Computed properties of Ba2SrCaBi2S (Immm)

This crystal was modelled from Sr3CaBi2S (Immm) by replacing 66.7% of the Sr by Ba in an ordered pattern.

How was it computed?
Structure relaxed by HSE06 in our DFT code. Also run on that structure: G0W0@r2SCAN (VASP). Relaxed separately: r2SCAN (our DFT code).

Computing times, on virtual CPUs of a shared Intel Xeon server
Method | k-points | One run
HSE06 (our DFT code) | 3×3×3 | 2.4 min on 1 CPU
r2SCAN (our DFT code) | 5×5×5 | 4.3 min on 1 CPU
r2SCAN+D4 (our DFT code) | 5×5×5 | 67 s on 1 CPU
DD-RSH-CAM (our DFT code) | 3×3×3 | 3.1 min on 1 CPU
G0W0@r2SCAN (VASP) | 3×3×3 | not given
evGW0@r2SCAN (VASP) | 2×2×2 | not given
One run is the wall time to compute the 7-atom cell from scratch, at fixed geometry with those k-points, plus any analysis of its bands, orbitals and charges, which differs between methods. One run of DD-RSH-CAM (our DFT code) leaves out the run for its permittivity. Semilocal runs correct the energies, forces and stresses of HSE06 (our DFT code) for a coarse k-mesh, and a single run's time leaves them out.

The G0W0@r2SCAN gap is rough, as its basis and k-mesh aren't fully converged. Spin-orbit coupling is left out of the properties listed below, though the crystal holds Bi. The formation energy's elemental references include the S8 molecule. The HSE06 k-mesh is coarse, which can put its gap about 0.05 eV off.

Where are the atoms?
The crystal is orthorhombic (Immm). Its primitive cell in extended XYZ format, in Å:
7
Lattice="0 -5.3209 0 0 0 5.5034 -9.1665 2.6605 -2.7517" pbc="T T T"
S 0 0 2.752
Ca 0 -2.66 2.752
Sr 0 0 0
Ba -3.183 0 2.752
Ba -5.984 -2.66 0
Bi -6.79 0 2.752
Bi -2.377 -2.66 0

What is known of its stability?
At 0 K, HSE06 finds no imaginary vibration at the zone centre, though the machine-learned potential PET-OMAD-S finds it unstable, with imaginary vibration in a supercell of 28 atoms (down to 29i cm⁻¹).

What does the calculation predict?
Property | Method and value
Band gap (eV) | HSE06 gives 1.00, G0W0@r2SCAN gives 1.23, r2SCAN gives 0.81
Formation energy (eV/atom) | HSE06 gives −1.453, r2SCAN gives −1.537
Volume per atom (Å³) | HSE06 gives 38.35, r2SCAN gives 38.50
Harmonic-mean electron mass (m_e) | r2SCAN gives 0.243

In HSE06 the gap is direct. The self-consistent evGW0@r2SCAN in the program VASP gives a band gap of 1.21 eV. Local-orbital LDA in the program SIESTA disagrees on the harmonic-mean electron mass, giving 0.074 m_e. PBEsol in our DFT code disagrees on the band gap, giving 0.40 eV.